Relaxed structures: W2Mo2SSe7

One point defect at a time was put into W2Mo2SSe7: Mo vacancy (site 2 of 2); Se-on-Mo antisite (site 2 of 2); W-on-Mo antisite (site 2 of 2). The perfect cell has 36 atoms. Its lattice was held, and the atoms relaxed.

A neutral Mo vacancy (site 2 of 2) in W2Mo2SSe7 (P3m1), 36-atom cell, spin-polarized, relaxed in PBE+D3(BJ) (VASP):
{"group": "P31m", "cell": {"a": 5.65, "c": 25.365}, "sites": [["Mo", "1a", 0, 0, 0.872], ["Mo", "2b", "1/3", "2/3", 0.3758], ["Mo", "2b", "1/3", "2/3", 0.872], ["S", "1a", 0, 0, 0.6898], ["S", "2b", "1/3", "2/3", 0.6899], ["Se", "1a", 0, 0, 0.0578], ["Se", "1a", 0, 0, 0.191], ["Se", "1a", 0, 0, 0.5628], ["Se", "2b", "1/3", "2/3", 0.0576], ["Se", "2b", "1/3", "2/3", 0.1914], ["Se", "2b", "1/3", "2/3", 0.5625], ["Se", "3c", 0, 0.3268, 0.4414], ["Se", "3c", 0, 0.3275, 0.3108], ["Se", "3c", 0, 0.3333, 0.9383], ["Se", "3c", 0, 0.3333, 0.8057], ["W", "3c", 0, 0.3339, 0.63], ["W", "3c", 0, 0.3341, 0.1245]]}

A neutral Se-on-Mo antisite (site 2 of 2) in W2Mo2SSe7 (P3m1), 36-atom cell, spin-polarized, relaxed in PBE+D3(BJ) (VASP):
36
Lattice="-4.8931 -2.825 0 0 5.6501 0 0 0 -25.365" pbc="T T T"
Se -3.287 -1.889 -23.795
Se -1.656 0.937 -23.796
Se -0.025 3.761 -23.796
Mo -1.656 -0.947 -22.115
Mo -3.287 1.878 -22.115
Mo -0.025 1.878 -22.115
Se -3.287 -1.889 -20.435
Se -1.656 0.936 -20.435
Se -0.025 3.762 -20.435
S -1.66 -0.949 -17.497
S -3.29 1.876 -17.497
S -0.028 1.876 -17.497
W -3.291 -1.891 -15.974
W -1.659 0.934 -15.976
W -0.029 3.76 -15.976
Se -1.659 -0.948 -14.267
Se -3.292 1.877 -14.271
Se -0.028 1.875 -14.271
Se -3.348 -1.924 -11.327
Se -4.795 0.798 -11.278
Se -1.715 1.112 -11.278
Mo -4.865 -1.032 -9.538
Se -1.115 -0.634 -9.529
Mo -3.334 1.967 -9.538
Se -3.344 -1.921 -7.759
Se -4.791 0.796 -7.795
Se -1.714 1.116 -7.795
Se -1.656 -0.947 -4.824
Se -3.289 1.879 -4.82
Se -0.025 1.876 -4.82
W -3.287 -1.889 -3.129
W -1.656 0.935 -3.128
W -0.026 3.762 -3.128
Se -1.657 -0.947 -1.433
Se -3.288 1.878 -1.434
Se -0.025 1.878 -1.434

A neutral W-on-Mo antisite (site 2 of 2) in W2Mo2SSe7 (P3m1), 36-atom cell, relaxed in PBE+D3(BJ) (VASP):
{"group": "P31m", "cell": {"a": 5.65, "c": 25.365}, "sites": [["Mo", "1a", 0, 0, 0.8725], ["Mo", "2b", "1/3", "2/3", 0.3764], ["Mo", "2b", "1/3", "2/3", 0.8725], ["S", "1a", 0, 0, 0.6892], ["S", "2b", "1/3", "2/3", 0.6892], ["Se", "1a", 0, 0, 0.0576], ["Se", "1a", 0, 0, 0.1912], ["Se", "1a", 0, 0, 0.5619], ["Se", "2b", "1/3", "2/3", 0.0576], ["Se", "2b", "1/3", "2/3", 0.1911], ["Se", "2b", "1/3", "2/3", 0.5619], ["Se", "3c", 0, 0.3333, 0.8062], ["Se", "3c", 0, 0.3333, 0.9388], ["Se", "3c", 0, 0.3336, 0.4428], ["Se", "3c", 0, 0.3336, 0.3099], ["W", "1a", 0, 0, 0.3764], ["W", "3c", 0, 0.3333, 0.1244], ["W", "3c", 0, 0.3333, 0.6291]]}
